Relaxed structures: Sn3SiO8

In Sn3SiO8, every Sn atom was replaced by Zr or Hf. Each began in the structure of Sn3SiO8, and the atoms and the lattice relaxed within its symmetry.

Sn3SiO8 (Immm), relaxed in revPBE (SIESTA):
{"group": "Immm", "cell": {"a": 6.298, "b": 6.72, "c": 6.737}, "sites": [["O", "4i", 0, 0, 0.2935], ["O", "4j", 0, 0.5, 0.1983], ["O", "8n", 0.2178, 0.1803, 0], ["Si", "2a", 0, 0, 0], ["Sn", "2b", 0, 0.5, 0.5], ["Sn", "4f", 0.25, 0.5, 0]]}

Zr3SiO8 (Immm), relaxed in r2SCAN (VASP):
{"group": "Immm", "cell": {"a": 6.264, "b": 6.608, "c": 6.683}, "sites": [["O", "4i", 0, 0, 0.2882], ["O", "4j", 0, 0.5, 0.1988], ["O", "8n", 0.2138, 0.1822, 0], ["Si", "2a", 0, 0, 0], ["Zr", "2b", 0, 0.5, 0.5], ["Zr", "4f", 0.2498, 0.5, 0]]}

Zr3SiO8 (Immm), relaxed in PBEsol (VASP):
{"group": "Immm", "cell": {"a": 6.246, "b": 6.592, "c": 6.668}, "sites": [["O", "4i", 0, 0, 0.2884], ["O", "4j", 0, 0.5, 0.1985], ["O", "8n", 0.2147, 0.1828, 0], ["Si", "2a", 0, 0, 0], ["Zr", "2b", 0, 0.5, 0.5], ["Zr", "4f", 0.2499, 0, 0.5]]}

Zr3SiO8 (Immm), relaxed in revPBE (SIESTA):
{"group": "Immm", "cell": {"a": 6.325, "b": 6.691, "c": 6.763}, "sites": [["O", "4i", 0, 0, 0.2919], ["O", "4j", 0, 0.5, 0.1989], ["O", "8n", 0.2149, 0.1825, 0], ["Si", "2a", 0, 0, 0], ["Zr", "2b", 0, 0.5, 0.5], ["Zr", "4f", 0.2493, 0.5, 0]]}

Hf3SiO8 (Immm), relaxed in revPBE (SIESTA):
{"group": "Immm", "cell": {"a": 6.259, "b": 6.668, "c": 6.735}, "sites": [["Hf", "2b", 0, 0.5, 0.5], ["Hf", "4f", 0.2489, 0.5, 0], ["O", "4i", 0, 0, 0.2924], ["O", "4j", 0, 0.5, 0.1988], ["O", "8n", 0.2177, 0.1833, 0], ["Si", "2a", 0, 0, 0]]}

Zr3SiO8 (Immm), held on the lattice of Sn3SiO8, relaxed in r2SCAN (VASP):
{"group": "Immm", "cell": {"a": 6.151, "b": 6.546, "c": 6.565}, "sites": [["O", "4i", 0, 0, 0.2838], ["O", "4j", 0, 0.5, 0.1983], ["O", "8n", 0.2147, 0.1836, 0], ["Si", "2a", 0, 0, 0], ["Zr", "2b", 0, 0.5, 0.5], ["Zr", "4f", 0.2489, 0, 0.5]]}

Zr3SiO8 (Immm), held on the lattice of Sn3SiO8, relaxed in PBEsol (VASP):
{"group": "Immm", "cell": {"a": 6.168, "b": 6.557, "c": 6.574}, "sites": [["O", "4i", 0, 0, 0.285], ["O", "4j", 0, 0.5, 0.198], ["O", "8n", 0.2155, 0.1839, 0], ["Si", "2a", 0, 0, 0], ["Zr", "2b", 0, 0.5, 0.5], ["Zr", "4f", 0.249, 0, 0.5]]}

Zr3SiO8 (Immm), held on the lattice of Sn3SiO8, relaxed in revPBE (SIESTA):
{"group": "Immm", "cell": {"a": 6.298, "b": 6.72, "c": 6.737}, "sites": [["O", "4i", 0, 0, 0.2907], ["O", "4j", 0, 0.5, 0.1985], ["O", "8n", 0.2156, 0.1827, 0], ["Si", "2a", 0, 0, 0], ["Zr", "2b", 0, 0.5, 0.5], ["Zr", "4f", 0.2495, 0.5, 0]]}
